Ca2RhSi (Amm2)

Ca2RhSi was derived from Ca2IrSi (Amm2) by replacing Ir by Rh.

r2SCAN: meta-GGA DFT (our DFT code), gave the structure
PBEsol: plane-wave DFT (our DFT code), relaxed for itself

Computing times, on virtual CPUs of a shared AMD EPYC server
Method | k-points | One run
r2SCAN (our DFT code) | 9×9×9 | 63 s on 1 CPU
PBEsol (our DFT code) | 9×9×9 | 40 s on 1 CPU
LAK (VASP) | 9×9×9 | not given
OFR2 (VASP) | 9×9×9 | not given
HSE06 (our DFT code) | 7×7×7 | 92 s on 2 CPUs
RPA@r2SCAN (VASP) | n/a | not given
One run is the wall time to compute the 4-atom cell from scratch, at fixed geometry with those k-points, plus any analysis of its bands, orbitals and charges, which differs between methods. The RPA's time for a cell covers about twenty starts of its program, on the primitive cell and several k-meshes, which count as one run.

The plasma energy is the unscreened one, from the bands' slopes on the Fermi surface, which was sampled on a fine grid of its own, and not on the k-mesh. It is not the plasmon's energy, which is shifted by transitions between bands. Among metals that have been measured, Drude fits to optical data mostly come within 10% of such values for simple and noble metals. They are up to about 40% lower for transition metals and their compounds, and lower still for strongly correlated ones. The mean over directions is a root mean square. The resistivity is only the part that phonons cause in a perfect, ordered crystal, by the Boltzmann equation with harmonic phonons and no thermal expansion. In tests, half of 74 compounds measured 1.1 to 2 times r2SCAN's value, or 1.2 to 2.1 times PBEsol's, in part from their defects. A quarter measured more, carbides often several times as much, and a few about a third less than was computed. The mean over directions is the inverse of the mean conductivity, and is near a polycrystal's value.

The crystal is orthorhombic (Amm2). Its primitive cell in extended XYZ format, in Å:
4
Lattice="4.1341 0 0 0 2.2767 5.1332 0 -2.2767 5.1332" pbc="T T T"
Si 2.067 0 4.148
Ca 0 0 10.254
Ca 2.067 0 7.293
Rh 0 0 3.131

Formation energy (eV/atom): r2SCAN gives −0.634, PBEsol gives −0.570
Volume per atom (Å³): r2SCAN gives 24.16, PBEsol gives 23.43
Resistivity from phonons at 300 K (mean over directions), in μΩ cm: r2SCAN gives 28.0, PBEsol gives 33.3
Drude plasma energy (mean over directions), in eV: r2SCAN gives 3.84, PBEsol gives 3.57

It has no band gap in r2SCAN. It has none in HSE06 either.

At 0 K, r2SCAN finds no imaginary vibration in a supercell of 108 atoms. The RPA's numerical error is about 5 meV per atom in a crystal with a clear gap and 15 in one without, or at times three times that, so it doesn't resolve smaller differences. In RPA@r2SCAN (VASP), at the r2SCAN geometry, this crystal's formation energy from the elements is −0.500 eV/atom.